Relaxed structures from a DFT study of C on O's site in SrTiO3 (Pm-3m)

They can include metastable forms and reference structures, such as a clean host or a free molecule. Learned potentials proposed many of the starting structures, and made any amorphous part.

A periodic cell (1 C, 35 O, 12 Sr and 12 Ti atoms, charge +1, net moment 1 μB), relaxed in DD-RSH-CAM:
60
Lattice="3.9067 7.8133 3.9067 3.9067 3.9067 -7.8133 -3.9067 7.8133 -3.9067" pbc="T T T"
O -0.026 9.819 -9.651
Ti 1.978 13.693 -9.732
Sr 3.844 7.798 -7.812
O 2.054 9.77 -7.824
Sr 3.856 11.741 -7.777
O 1.929 13.683 -7.762
Sr 3.904 15.625 -7.791
Sr 0.116 11.582 -7.705
Ti 1.775 5.852 -6.059
O 3.91 13.67 -5.966
O 1.818 7.821 -5.92
Ti 1.959 9.707 -5.851
O -0.032 9.8 -5.88
Ti 1.946 13.678 -5.86
O -1.974 7.846 -5.847
O 3.896 9.71 -5.757
Ti -1.985 9.776 -5.838
Ti 5.874 9.757 -5.767
O 1.962 11.717 -5.847
O 5.842 11.704 -5.847
O 1.953 15.629 -5.827
C 3.789 5.866 -5.663
O 0.001 13.661 -5.689
O -0.06 5.869 -5.544
O 2.998 5.851 -4.55
Sr 3.833 11.669 -3.96
O 5.686 13.69 -3.978
Sr 3.857 15.689 -3.968
Sr -0.061 7.883 -3.892
O 5.951 9.747 -3.906
O -1.968 9.819 -3.873
O 1.89 9.771 -3.909
Sr 0.038 11.695 -3.879
Sr 7.802 11.714 -3.912
O 2.109 13.672 -3.854
Sr 4.005 7.937 -3.786
O 0.03 5.847 -2.164
O 1.948 3.97 -2.062
O 1.965 7.734 -2.095
O -0.015 13.697 -2.074
Ti -1.933 5.877 -2.001
O -1.909 7.813 -1.956
O 3.899 9.74 -2.006
Ti 1.948 9.756 -1.964
O 5.72 11.714 -2.026
O -0.014 1.974 -1.875
O 0.048 9.733 -1.863
Ti 5.866 9.823 -1.898
O -1.89 11.737 -1.939
O 1.939 11.707 -1.936
Ti 1.935 13.673 -1.95
Ti 1.96 5.859 -1.745
O 1.781 5.861 0.005
Sr 3.946 7.837 0.028
O 2.041 9.694 -0.017
O 5.78 9.781 0.011
Sr 3.836 11.653 0.013
O 1.757 13.694 0.016
Ti 1.903 9.752 1.895
O 1.938 11.721 1.91

A periodic cell (1 C, 35 O, 12 Sr and 12 Ti atoms, net moment 2 μB), relaxed in DD-RSH-CAM:
60
Lattice="3.9067 7.8133 3.9067 3.9067 3.9067 -7.8133 -3.9067 7.8133 -3.9067" pbc="T T T"
O 1.946 7.821 -9.766
O -0.005 9.795 -9.745
O 1.961 9.763 -7.813
Sr 0.004 11.686 -7.772
O 2.005 13.68 -7.813
Sr 3.924 15.636 -7.791
Ti 1.84 5.866 -5.863
C 3.907 5.862 -5.867
O 1.899 7.815 -5.857
O 3.912 9.736 -5.865
O 0.003 9.776 -5.869
Ti 1.954 9.758 -5.86
O 1.965 11.714 -5.867
O 5.857 11.719 -5.856
O 0.003 13.66 -5.889
Ti 1.959 13.677 -5.87
O 3.907 13.675 -5.869
O 1.955 15.628 -5.855
Ti -1.958 9.765 -5.846
Ti 5.855 13.67 -5.848
O 1.945 1.961 -3.898
O 1.904 5.857 -3.908
Sr 0 7.813 -3.906
Sr 3.918 7.844 -3.87
O -1.885 9.762 -3.905
O 1.98 9.767 -3.912
O 5.869 9.763 -3.907
Sr 0.018 11.732 -3.929
Sr 3.891 11.712 -3.928
O 1.935 13.668 -3.918
O 5.792 13.676 -3.906
Sr 3.883 15.643 -3.921
Ti -1.954 5.87 -1.953
O -0.002 5.854 -1.959
Ti 1.959 5.863 -1.965
O 1.986 7.805 -1.958
O 3.923 9.763 -1.957
O -1.894 11.722 -1.961
O 5.806 11.719 -1.955
O -0.015 13.681 -1.966
Ti 1.927 13.671 -1.958
O 1.924 15.636 -1.957
O -0.002 1.964 -1.907
O 1.952 3.907 -1.949
O -1.901 7.813 -1.947
Ti -1.84 9.762 -1.95
O 0.093 9.754 -1.94
Ti 1.982 9.77 -1.947
Ti 5.861 9.785 -1.948
O 1.952 11.72 -1.949
O 3.815 13.682 -1.946
Sr -0.003 3.945 -0.042
O 1.946 5.862 -0.008
Sr 0.024 7.799 0.016
Sr 3.907 7.814 0
O 1.991 9.764 0.013
Sr 3.889 11.71 0.022
O 1.91 13.681 0.006
Sr -0.01 15.595 -0.036
Ti 1.953 5.842 1.95

A periodic cell (1 C, 35 O, 12 Sr and 12 Ti atoms, charge -1, net moment 1 μB), relaxed in DD-RSH-CAM:
60
Lattice="3.9067 7.8133 3.9067 3.9067 3.9067 -7.8133 -3.9067 7.8133 -3.9067" pbc="T T T"
O 0.001 9.734 -9.731
O 1.982 11.688 -9.737
Sr -0.008 7.844 -7.831
O 1.98 9.742 -7.812
Sr 0.019 11.716 -7.822
O 1.964 13.72 -7.818
Sr 3.926 15.653 -7.79
Sr 3.905 19.526 -7.814
Ti 1.953 5.902 -5.868
C 3.912 5.958 -5.883
O -1.858 7.842 -5.88
O 3.907 9.632 -5.854
Ti -1.935 9.785 -5.853
Ti 1.96 9.752 -5.858
O -0.007 9.918 -5.888
O 2.064 11.733 -5.894
O 0.005 13.577 -5.869
Ti 1.968 13.686 -5.872
O 3.907 13.774 -5.886
O 1.731 7.862 -5.831
O 5.755 11.739 -5.829
O 1.877 15.625 -5.836
O 1.923 1.982 -3.898
Sr 0.004 3.923 -3.908
O 1.956 5.846 -3.916
Sr -0.002 7.83 -3.889
Sr 3.921 7.878 -3.87
O 5.886 9.745 -3.912
O -1.891 9.757 -3.901
O 1.963 9.816 -3.916
Sr 0.029 11.744 -3.927
Sr 3.912 11.73 -3.914
O 1.951 13.657 -3.915
O 5.802 13.716 -3.903
O -1.875 3.909 -1.982
Ti -1.941 5.907 -1.956
O 0.016 5.915 -1.981
Ti 1.973 5.88 -1.97
O 2.07 7.798 -1.986
Ti -1.938 9.809 -1.953
O 3.918 9.829 -1.978
O 5.834 11.691 -1.985
O -1.715 11.766 -1.982
Ti 1.972 13.689 -1.957
O -0.016 13.84 -1.982
O 1.867 3.913 -1.932
O 0.101 9.644 -1.92
Ti 1.94 9.787 -1.944
Ti 5.844 9.816 -1.949
O 1.842 11.728 -1.925
O 3.809 13.582 -1.929
Sr 0.009 3.978 -0.052
O 1.942 5.903 -0.009
Sr 0.013 7.821 0.006
Sr 3.923 7.837 -0.001
O 2.015 9.749 0.008
O 1.9 13.706 0.005
Ti 1.993 5.85 1.947
O 3.907 9.696 2.011
Ti 1.968 9.778 1.962

A periodic cell (1 C, 35 O, 12 Sr and 12 Ti atoms, charge -2), relaxed in DD-RSH-CAM:
60
Lattice="3.9067 7.8133 3.9067 3.9067 3.9067 -7.8133 -3.9067 7.8133 -3.9067" pbc="T T T"
Ti 1.87 13.712 -9.772
O 1.903 11.69 -9.742
Sr 3.904 3.91 -7.799
O 1.981 9.747 -7.813
Sr -0.001 11.739 -7.843
Sr 3.903 11.733 -7.813
O 2.014 13.715 -7.784
Sr 3.912 15.646 -7.801
Ti 2.037 5.9 -5.869
C 3.907 5.996 -5.89
O -1.831 7.842 -5.892
O 3.905 9.619 -5.851
Ti 1.952 9.753 -5.859
O 0.006 9.946 -5.927
O 2.099 11.736 -5.88
O -0.002 13.536 -5.887
Ti 1.967 13.685 -5.895
O 3.905 13.824 -5.887
O 1.723 7.865 -5.834
Ti -1.936 9.781 -5.831
O 5.713 11.745 -5.838
Ti 5.853 13.686 -5.831
O 1.825 15.628 -5.832
O 3.903 17.484 -5.819
Sr 0 3.924 -3.919
O 1.87 5.844 -3.873
Sr -0.009 7.819 -3.89
Sr 3.912 7.859 -3.88
O 5.884 9.747 -3.909
O -1.806 9.755 -3.944
O 1.948 9.809 -3.92
Sr 0.013 11.735 -3.927
Sr 3.909 11.736 -3.903
O 1.935 13.659 -3.913
O 5.741 13.717 -3.938
Sr 3.893 15.645 -3.914
O -1.831 3.916 -1.986
Ti -1.957 5.9 -1.957
Ti 1.955 5.876 -1.989
O 2.119 7.8 -1.974
O 3.922 9.887 -1.986
O 5.902 11.696 -1.984
O -1.713 11.767 -1.977
Ti 1.983 13.678 -1.968
O -0.028 13.869 -1.979
O 1.825 3.915 -1.932
O -0.002 5.976 -1.947
O 0.112 9.592 -1.913
Ti 1.913 9.776 -1.935
Ti 5.831 9.81 -1.944
O 1.786 11.727 -1.929
O 3.788 13.537 -1.933
Sr 0.002 3.958 -0.044
O 1.939 5.898 0
Sr 3.912 7.835 0.006
O 2.026 9.754 0.006
O 5.814 9.798 0
O 1.895 13.707 0.009
Ti 1.988 5.848 1.939
O 3.91 9.658 2.035

A periodic cell (1 C, 35 O, 12 Sr and 12 Ti atoms, charge +3, net moment 1 μB), relaxed in DD-RSH-CAM:
60
Lattice="3.9067 7.8133 3.9067 3.9067 3.9067 -7.8133 -3.9067 7.8133 -3.9067" pbc="T T T"
O 0.915 12.197 -9.755
O -1.91 9.822 -7.832
O 1.938 9.851 -7.841
O 1.922 13.707 -7.829
Sr -0.015 11.623 -7.485
O 2.558 4.052 -5.856
C 3.611 4.938 -5.866
Ti 1.879 6.018 -5.878
O -1.893 7.801 -5.894
O 2.056 7.815 -5.883
O 5.788 7.791 -5.858
O 3.92 9.784 -5.851
O 5.826 11.732 -5.872
Ti 1.971 13.667 -5.886
O 3.911 13.762 -5.925
O 3.94 17.323 -5.866
Ti -1.975 9.758 -5.834
O 0.031 9.769 -5.807
Ti 1.991 9.824 -5.829
O 2.006 11.737 -5.84
O 0.008 13.623 -5.837
Ti 5.86 13.629 -5.841
O 1.858 15.649 -5.844
O 5.777 13.726 -3.952
Sr 0.055 3.893 -3.873
O 1.889 5.934 -3.872
O -1.965 5.952 -3.87
Sr 0.044 7.847 -3.94
O -1.971 9.771 -3.878
O 1.992 9.773 -3.904
O 5.897 9.796 -3.895
Sr 3.903 11.736 -3.942
Sr 0.033 11.785 -3.926
O 2 13.672 -3.911
Sr 3.864 15.622 -3.883
Sr 3.929 7.87 -3.846
O -1.769 3.919 -1.977
Ti 1.958 5.928 -1.986
Ti 5.992 9.647 -1.957
Ti -1.793 9.9 -1.951
O 3.971 9.971 -1.96
Ti 1.964 13.642 -1.981
O -0.003 13.672 -2.003
O 1.881 3.927 -1.936
Ti -1.938 5.681 -1.946
O -0.054 6.095 -1.925
O 2.106 7.858 -1.924
O -0.058 9.606 -1.949
Ti 2.112 9.801 -1.925
O 1.855 11.722 -1.941
O 3.93 13.53 -1.94
Sr 0.03 15.503 -0.314
Sr 0.053 3.962 -0.061
O 1.926 5.87 0.021
Sr 0.088 7.81 0.041
Sr 3.939 7.794 -0.014
O 1.978 9.797 -0.016
Sr 0.07 11.707 -0.014
Ti 1.932 5.882 1.921
O 3.926 9.69 1.947

A periodic cell (1 C, 35 O, 12 Sr and 12 Ti atoms), relaxed in DD-RSH-CAM:
60
Lattice="3.9067 7.8133 3.9067 3.9067 3.9067 -7.8133 -3.9067 7.8133 -3.9067" pbc="T T T"
O 1.012 12.267 -9.759
O 1.96 9.85 -7.859
Sr -0.009 7.778 -7.757
Sr 3.951 11.704 -7.76
O 2.083 13.768 -7.787
Sr -0.069 11.664 -7.685
C 4.019 5.596 -5.86
Ti 2.087 5.814 -5.866
O -1.874 7.826 -5.863
O 1.991 7.786 -5.887
O 3.916 9.695 -5.864
O 0.035 9.803 -5.908
Ti 1.997 9.771 -5.853
O 2.054 11.725 -5.867
O 5.752 11.734 -5.85
O 0.003 13.56 -5.886
Ti 1.985 13.702 -5.899
O 3.929 13.81 -5.871
Ti -1.947 9.743 -5.821
Ti 5.852 13.61 -5.816
O 1.833 15.617 -5.817
O 3.903 17.413 -5.825
Sr 0.088 7.79 -3.988
Sr 0.073 11.77 -3.968
O 5.775 13.677 -3.959
O 1.93 1.969 -3.901
O 1.857 5.855 -3.856
Sr 3.941 7.821 -3.883
O 5.885 9.739 -3.91
O -1.783 9.83 -3.933
O 1.95 9.778 -3.927
Sr 3.912 11.708 -3.874
O 1.967 13.656 -3.896
O -2.022 5.962 -3.85
O -1.776 3.921 -1.975
Ti 1.95 5.882 -1.996
O 2.124 7.808 -1.967
O 3.894 9.847 -1.976
Ti -1.813 9.933 -1.96
O 5.864 11.668 -1.965
O -1.811 11.778 -1.983
Ti 1.997 13.655 -1.963
O -0.035 13.799 -1.997
O 1.83 3.931 -1.945
Ti -1.943 5.687 -1.946
O -0.084 6.13 -1.948
O 0.046 9.488 -1.934
Ti 1.986 9.735 -1.924
Ti 5.891 9.77 -1.944
O 1.798 11.712 -1.915
O 3.822 13.568 -1.922
Sr 0.066 3.872 0.007
O 1.922 5.891 -0.003
Sr 3.95 7.812 -0.016
O 1.992 9.752 0.002
Sr 0.034 11.746 0.025
Sr 3.969 11.677 -0.042
Ti 1.987 5.881 1.92
O 3.923 9.667 2.021
Sr 3.856 7.749 3.796

A periodic cell (1 C, 35 O, 12 Sr and 12 Ti atoms, charge +2, net moment 2 μB), relaxed in DD-RSH-CAM:
60
Lattice="3.9067 7.8133 3.9067 3.9067 3.9067 -7.8133 -3.9067 7.8133 -3.9067" pbc="T T T"
O -0.025 9.82 -9.671
Sr 3.865 7.813 -7.822
O 2.045 9.753 -7.817
Sr 3.86 11.731 -7.769
O 1.936 13.684 -7.787
Sr 3.903 15.633 -7.774
Sr 0.116 11.544 -7.689
Ti 1.676 5.855 -6.066
O 1.842 7.79 -5.893
Ti 1.951 9.704 -5.857
O -0.023 9.777 -5.867
O 1.959 11.709 -5.855
Ti 1.939 13.68 -5.859
O 3.905 13.674 -5.939
O -1.978 7.838 -5.85
O 3.9 9.708 -5.771
Ti -1.992 9.77 -5.837
Ti 5.846 9.759 -5.764
O 5.837 11.709 -5.843
O 1.95 15.64 -5.835
O 0 13.666 -5.737
O -0.052 5.865 -5.596
C 3.824 5.86 -5.553
O 3.004 5.848 -4.552
Sr 3.82 11.674 -3.98
Sr 3.843 15.691 -3.981
Sr -0.065 7.882 -3.898
O -1.983 9.807 -3.871
O 1.906 9.77 -3.906
O 5.932 9.761 -3.901
Sr 0.036 11.697 -3.904
O 2.072 13.671 -3.869
O 5.713 13.689 -3.939
Sr 4.009 7.968 -3.77
O 0.037 5.839 -2.156
O 1.963 7.747 -2.087
O -0.014 13.706 -2.058
O 1.955 3.962 -2.044
Ti -1.919 5.874 -2.003
O -1.898 7.807 -1.955
Ti 1.985 9.766 -1.978
O 3.888 9.76 -1.987
O 5.741 11.739 -2.002
Ti 1.863 13.672 -1.962
O -0.021 1.971 -1.888
O 0.023 9.736 -1.9
Ti -1.836 9.787 -1.924
Ti 5.885 9.829 -1.896
O -1.884 11.739 -1.944
O 1.924 11.708 -1.943
Ti 1.961 5.863 -1.745
O 1.805 5.868 0.007
Sr 3.939 7.842 0.02
O 2.008 9.704 -0.016
O 5.795 9.784 0.01
Sr 3.83 11.647 0.024
O 1.789 13.688 0.006
Sr 0.001 15.613 -0.006
Ti 1.903 9.751 1.875
O 1.938 11.717 1.919

A periodic cell (36 O, 12 Sr and 12 Ti atoms), relaxed in DD-RSH-CAM:
60
Lattice="3.9067 7.8133 3.9067 3.9067 3.9067 -7.8133 -3.9067 7.8133 -3.9067" pbc="T T T"
Ti 1.95 9.767 -9.764
Ti 1.947 13.673 -9.765
O 1.893 11.716 -9.75
Sr 0.006 7.816 -7.816
O 1.964 9.744 -7.812
Sr 0.003 11.713 -7.805
Sr 3.903 11.713 -7.808
O 1.938 13.685 -7.817
Sr 3.907 15.63 -7.806
O 2.01 3.902 -5.876
Ti 1.963 5.859 -5.86
O 3.903 5.915 -5.873
O -1.905 7.802 -5.874
Ti -1.944 9.766 -5.859
O -0.01 9.815 -5.871
Ti 1.965 9.763 -5.856
O 2.006 11.713 -5.875
Ti 1.959 13.674 -5.86
O 3.899 13.724 -5.873
O 1.886 7.803 -5.842
O 3.893 9.7 -5.846
O 5.791 11.714 -5.843
O -0.006 13.608 -5.847
O 1.893 15.619 -5.842
O 3.908 17.518 -5.845
Sr 0.003 3.903 -3.9
O 1.963 5.835 -3.911
Sr 0.002 7.81 -3.904
Sr 3.906 7.818 -3.897
O -1.941 9.742 -3.901
O 5.87 9.744 -3.907
O 1.938 9.775 -3.906
Sr 0.002 11.719 -3.91
Sr 3.913 11.713 -3.91
O 1.96 13.649 -3.906
O 5.839 13.683 -3.902
O -1.901 3.899 -1.97
O -0.004 5.909 -1.969
Ti 1.956 5.865 -1.953
O 2.011 7.803 -1.97
O 3.914 9.818 -1.967
Ti 5.85 9.77 -1.953
O -1.898 11.71 -1.969
O -0.018 13.724 -1.967
Ti 1.973 13.671 -1.954
O 1.89 3.895 -1.937
O 0.006 9.7 -1.938
Ti 1.939 9.771 -1.947
O 1.891 11.71 -1.936
O 3.892 13.606 -1.94
Sr 0.004 3.91 -0.008
O 1.932 5.87 -0.001
Sr 3.911 7.812 0.001
O 1.966 9.741 0.001
O 5.843 9.775 0.002
O 1.932 13.681 0.001
Sr 0.004 15.618 -0.003
Ti 1.971 5.857 1.953
O 3.898 9.7 1.971
Ti 1.96 9.763 1.956

A periodic cell (1 C, 35 O, 12 Sr and 12 Ti atoms, charge +4), relaxed in r2SCAN:
60
Lattice="3.9067 7.8133 3.9067 3.9067 3.9067 -7.8133 -3.9067 7.8133 -3.9067" pbc="T T T"
Ti 1.946 9.631 -9.762
O 0.884 12.115 -9.749
O 1.991 5.871 -7.794
O -1.892 9.856 -7.835
O 1.942 9.905 -7.848
O 1.901 13.639 -7.848
Sr -0.004 11.629 -7.396
O 2.586 4.009 -5.861
C 3.611 4.824 -5.857
Ti 1.841 6.037 -5.881
O -1.883 7.809 -5.927
O 2.019 7.835 -5.899
O 3.913 9.756 -5.853
O 5.806 11.739 -5.887
Ti 1.958 13.668 -5.852
O 3.929 13.807 -5.883
O 1.836 15.641 -5.865
O 3.94 17.3 -5.879
O 5.795 7.789 -5.847
Ti -1.98 9.756 -5.846
O 0.025 9.783 -5.77
Ti 1.985 9.828 -5.82
O 2.035 11.744 -5.811
O 0.017 13.615 -5.789
Sr 0.041 3.906 -3.861
O 2.018 5.899 -3.931
O -1.968 5.995 -3.882
Sr 0.029 7.853 -3.944
O -2.037 9.708 -3.852
O 2.002 9.774 -3.893
O 5.892 9.832 -3.898
Sr 3.916 11.731 -3.948
Sr 0.021 11.77 -3.901
O 2.02 13.679 -3.905
Sr 3.872 15.646 -3.902
Sr 3.921 7.873 -3.85
O -1.759 3.93 -1.953
Ti 1.943 5.92 -1.964
O -0.028 6.119 -1.971
O -0.034 9.605 -1.963
Ti 5.964 9.657 -1.964
Ti 1.948 13.642 -1.972
O -0.009 13.674 -2.032
O 1.874 3.933 -1.911
O 2.124 7.858 -1.933
Ti 2.092 9.798 -1.939
Ti -1.801 9.889 -1.945
O 3.986 10 -1.949
O 1.84 11.725 -1.931
O 3.936 13.509 -1.928
Sr 0.023 15.507 -0.395
Sr 0.033 3.968 -0.062
O 1.914 5.876 0.007
Sr 0.059 7.818 0.044
Sr 3.927 7.804 -0.031
O 1.962 9.807 -0.004
Sr 0.048 11.722 -0.01
Ti 1.918 5.889 1.917
Ti 1.95 9.743 1.933
O 3.924 9.69 1.902
